Relaxed structures: Au2Pd3Sn2

Films of Au2Pd3Sn2 with (001) faces were cut to different thicknesses. Each has the bulk's composition, and bare surfaces. Indices refer to the conventional cell of the ordered crystal (C2/m). The in-plane lattice was held at the bulk's, and all atoms relaxed.

Au2Pd3Sn2 (C2/m), relaxed in PBEsol:
{"group": "C2/m", "cell": {"a": 9.066, "b": 4.052, "c": 6.589, "beta": 99.03}, "sites": [["Au", "4i", 0.1377, 0, 0.4186], ["Pd", "2a", 0, 0, 0], ["Pd", "4i", 0.2211, 0.5, 0.1542], ["Sn", "4i", 0.0807, 0.5, 0.7546]]}

Au2Pd3Sn2 (C2/m), relaxed in r2SCAN+SOC:
{"group": "C2/m", "cell": {"a": 9.084, "b": 4.087, "c": 6.648, "beta": 99.01}, "sites": [["Au", "4i", 0.1369, 0, 0.4184], ["Pd", "2a", 0, 0, 0], ["Pd", "4i", 0.2203, 0.5, 0.1552], ["Sn", "4i", 0.0824, 0.5, 0.7559]]}

The (001) surface of Au2Pd3Sn2 (C2/m), 6.5 Å film, relaxed in r2SCAN:
7
Lattice="4.0867 0 0 -2.0433 4.5576 0 0 0 18.4753" pbc="T T F"
Au 0 1.968 6.674
Sn 2.043 0.128 7.518
Pd 2.043 2.989 8.258
Pd 0 1.099 9.238
Pd 0 3.767 10.217
Sn 2.043 2.071 10.958
Au 0 0.231 11.801

The (001) surface of Au2Pd3Sn2 (C2/m), 6.5 Å film, relaxed in PBEsol:
7
Lattice="4.0542 0 0 -2.0271 4.5308 0 0 0 18.4753" pbc="T T F"
Au 0 1.972 6.696
Sn 2.027 0.142 7.522
Pd 2.027 2.975 8.272
Pd 0 1.093 9.238
Pd 0 3.741 10.203
Sn 2.027 2.043 10.953
Au 0 0.214 11.78

The (001) surface of Au2Pd3Sn2 (C2/m), 6.5 Å film, relaxed in r2SCAN+SOC:
7
Lattice="4.085 0 0 -2.0425 4.5455 0 0 0 18.4753" pbc="T T F"
Au 0 1.957 6.685
Sn 2.043 0.126 7.501
Pd 2.043 2.974 8.263
Pd 0 1.096 9.238
Pd 0 3.764 10.212
Sn 2.043 2.067 10.974
Au 0 0.236 11.79

The (001) surface of Au2Pd3Sn2 (C2/m), 13.1 Å film, relaxed in r2SCAN:
14
Lattice="4.0867 0 0 -2.0433 4.5576 0 0 0 25.0194" pbc="T T F"
Au 0 1.936 6.775
Sn 2.043 0.195 7.449
Pd 2.043 3.15 8.157
Pd 0 1.194 9.427
Pd 0 3.974 10.143
Sn 2.043 2.277 10.796
Au 0 0.309 12.085
Au 0 2.988 12.934
Sn 2.043 1.021 14.224
Pd 2.043 3.882 14.877
Pd 0 2.104 15.592
Pd 2.043 0.148 16.862
Sn 2.043 3.103 17.571
Au 0 1.362 18.245

The (001) surface of Au2Pd3Sn2 (C2/m), 13.1 Å film, relaxed in PBEsol:
14
Lattice="4.0542 0 0 -2.0271 4.5308 0 0 0 25.0194" pbc="T T F"
Au 0 1.935 6.809
Sn 2.027 0.191 7.507
Pd 2.027 3.096 8.213
Pd 0 1.146 9.425
Pd 0 3.899 10.176
Sn 2.027 2.205 10.838
Au 0 0.298 12.071
Au 0 2.98 12.949
Sn 2.027 1.073 14.182
Pd 2.027 3.911 14.844
Pd 0 2.132 15.594
Pd 2.027 0.183 16.806
Sn 2.027 3.088 17.513
Au 0 1.343 18.21

The (001) surface of Au2Pd3Sn2 (C2/m), 13.1 Å film, relaxed in r2SCAN+SOC:
14
Lattice="4.085 0 0 -2.0425 4.5455 0 0 0 25.0194" pbc="T T F"
Au 0 1.931 6.799
Sn 2.043 0.198 7.436
Pd 2.043 3.152 8.168
Pd 0 1.218 9.445
Pd 0 3.994 10.141
Sn 2.043 2.291 10.812
Au 0 0.311 12.094
Au 0 2.978 12.926
Sn 2.043 0.998 14.208
Pd 2.043 3.84 14.878
Pd 0 2.071 15.575
Pd 2.043 0.137 16.852
Sn 2.043 3.091 17.584
Au 0 1.358 18.221

The (001) surface of Au2Pd3Sn2 (C2/m), 19.6 Å film, relaxed in r2SCAN:
21
Lattice="4.0867 0 0 -2.0433 4.5576 0 0 0 31.5634" pbc="T T F"
Au 0 1.934 6.716
Sn 2.043 0.175 7.433
Pd 2.043 3.117 8.129
Pd 0 1.166 9.352
Pd 0 3.935 10.133
Sn 2.043 2.246 10.769
Au 0 0.331 12.012
Au 0 3.013 13.004
Sn 2.043 1.191 14.181
Pd 2.043 4.037 14.769
Pd 0 2.198 15.782
Pd 2.043 0.36 16.795
Sn 2.043 3.206 17.383
Au 0 1.384 18.56
Au 0 4.066 19.552
Sn 2.043 2.151 20.794
Pd 0 0.462 21.431
Pd 0 3.23 22.211
Pd 2.043 1.28 23.434
Sn 2.043 4.221 24.13
Au 0 2.463 24.847

The (001) surface of Au2Pd3Sn2 (C2/m), 19.6 Å film, relaxed in PBEsol:
21
Lattice="4.0542 0 0 -2.0271 4.5308 0 0 0 31.5634" pbc="T T F"
Au 0 1.945 6.796
Sn 2.027 0.186 7.527
Pd 2.027 3.084 8.223
Pd 0 1.143 9.4
Pd 0 3.885 10.199
Sn 2.027 2.197 10.847
Au 0 0.324 12.046
Au 0 3.004 13.033
Sn 2.027 1.196 14.181
Pd 2.027 4.019 14.785
Pd 0 2.186 15.782
Pd 2.027 0.353 16.779
Sn 2.027 3.175 17.382
Au 0 1.367 18.531
Au 0 4.047 19.518
Sn 2.027 2.174 20.716
Pd 0 0.486 21.365
Pd 0 3.228 22.164
Pd 2.027 1.287 23.34
Sn 2.027 4.185 24.036
Au 0 2.427 24.767

The (001) surface of Au2Pd3Sn2 (C2/m), 19.6 Å film, relaxed in r2SCAN+SOC:
21
Lattice="4.085 0 0 -2.0425 4.5455 0 0 0 31.5634" pbc="T T F"
Au 0 1.922 6.746
Sn 2.043 0.177 7.426
Pd 2.043 3.119 8.139
Pd 0 1.184 9.376
Pd 0 3.949 10.135
Sn 2.043 2.259 10.787
Au 0 0.333 12.025
Au 0 3.005 13.002
Sn 2.043 1.183 14.173
Pd 2.043 4.016 14.772
Pd 0 2.193 15.782
Pd 2.043 0.369 16.791
Sn 2.043 3.202 17.39
Au 0 1.38 18.561
Au 0 4.053 19.538
Sn 2.043 2.126 20.777
Pd 0 0.436 21.429
Pd 0 3.202 22.187
Pd 2.043 1.266 23.424
Sn 2.043 4.208 24.137
Au 0 2.463 24.817
